Relaxed structures: Ta5W2

In Ta5W2, every W atom was replaced by V, Nb or Mo. Each began in the structure of Ta5W2, and the atoms and the lattice relaxed within its symmetry.

Ta5W2 (R-3m), relaxed in LDA (VASP):
{"group": "R-3m", "cell": {"a": 4.565, "c": 19.431}, "sites": [["Ta", "3a", 0, 0, 0], ["Ta", "6c", 0, 0, 0.1455], ["Ta", "6c", 0, 0, 0.4258], ["W", "6c", 0, 0, 0.2852]]}

Ta5W2 (R-3m), relaxed in vdW-DF2 (VASP):
{"group": "R-3m", "cell": {"a": 4.737, "c": 20.092}, "sites": [["Ta", "3a", 0, 0, 0], ["Ta", "6c", 0, 0, 0.1461], ["Ta", "6c", 0, 0, 0.4258], ["W", "6c", 0, 0, 0.285]]}

Ta5W2 (R-3m), relaxed in r2SCAN+D3(BJ)-ATM (our DFT code):
{"group": "R-3m", "cell": {"a": 4.62, "c": 19.557}, "sites": [["Ta", "3a", 0, 0, 0], ["Ta", "6c", 0, 0, 0.1464], ["Ta", "6c", 0, 0, 0.4257], ["W", "6c", 0, 0, 0.2849]]}

Ta5W2 (R-3m), relaxed in vdW-DF-cx (SIESTA):
{"group": "R-3m", "cell": {"a": 4.605, "c": 19.622}, "sites": [["Ta", "3a", 0, 0, 0], ["Ta", "6c", 0, 0, 0.1455], ["Ta", "6c", 0, 0, 0.4259], ["W", "6c", 0, 0, 0.2852]]}

Ta5V2 (R-3m), relaxed in r2SCAN+D3(BJ)-ATM (our DFT code):
{"group": "R-3m", "cell": {"a": 4.548, "c": 19.438}, "sites": [["Ta", "3a", 0, 0, 0], ["Ta", "6c", 0, 0, 0.1446], ["Ta", "6c", 0, 0, 0.4235], ["V", "6c", 0, 0, 0.2863]]}

Ta5V2 (R-3m), relaxed in HSE06 (our DFT code):
{"group": "R-3m", "cell": {"a": 4.62, "c": 19.028}, "sites": [["Ta", "3a", 0, 0, 0], ["Ta", "6c", 0, 0, 0.1468], ["Ta", "6c", 0, 0, 0.4217], ["V", "6c", 0, 0, 0.2846]]}

Ta5Nb2 (R-3m), relaxed in LDA (VASP):
{"group": "R-3m", "cell": {"a": 4.612, "c": 19.681}, "sites": [["Nb", "6c", 0, 0, 0.2851], ["Ta", "3a", 0, 0, 0], ["Ta", "6c", 0, 0, 0.1437], ["Ta", "6c", 0, 0, 0.4283]]}

Ta5Nb2 (R-3m), relaxed in r2SCAN+D3(BJ)-ATM (our DFT code):
{"group": "R-3m", "cell": {"a": 4.663, "c": 19.932}, "sites": [["Nb", "6c", 0, 0, 0.2849], ["Ta", "3a", 0, 0, 0], ["Ta", "6c", 0, 0, 0.1438], ["Ta", "6c", 0, 0, 0.4285]]}

Ta5Nb2 (R-3m), relaxed in HSE06 (our DFT code):
{"group": "R-3m", "cell": {"a": 4.673, "c": 20.039}, "sites": [["Nb", "6c", 0, 0, 0.2846], ["Ta", "3a", 0, 0, 0], ["Ta", "6c", 0, 0, 0.1442], ["Ta", "6c", 0, 0, 0.4282]]}

Ta5Mo2 (R-3m), relaxed in LDA (VASP):
{"group": "R-3m", "cell": {"a": 4.55, "c": 19.413}, "sites": [["Mo", "6c", 0, 0, 0.2852], ["Ta", "3a", 0, 0, 0], ["Ta", "6c", 0, 0, 0.146], ["Ta", "6c", 0, 0, 0.4252]]}

Ta5Mo2 (R-3m), relaxed in vdW-DF2 (VASP):
{"group": "R-3m", "cell": {"a": 4.729, "c": 20.052}, "sites": [["Mo", "6c", 0, 0, 0.2849], ["Ta", "3a", 0, 0, 0], ["Ta", "6c", 0, 0, 0.1466], ["Ta", "6c", 0, 0, 0.4253]]}

Ta5Mo2 (R-3m), relaxed in r2SCAN+D3(BJ)-ATM (our DFT code):
{"group": "R-3m", "cell": {"a": 4.611, "c": 19.518}, "sites": [["Mo", "6c", 0, 0, 0.2848], ["Ta", "3a", 0, 0, 0], ["Ta", "6c", 0, 0, 0.147], ["Ta", "6c", 0, 0, 0.4251]]}

Ta5Mo2 (R-3m), relaxed in vdW-DF-cx (SIESTA):
{"group": "R-3m", "cell": {"a": 4.595, "c": 19.566}, "sites": [["Mo", "6c", 0, 0, 0.2851], ["Ta", "3a", 0, 0, 0], ["Ta", "6c", 0, 0, 0.1462], ["Ta", "6c", 0, 0, 0.4253]]}
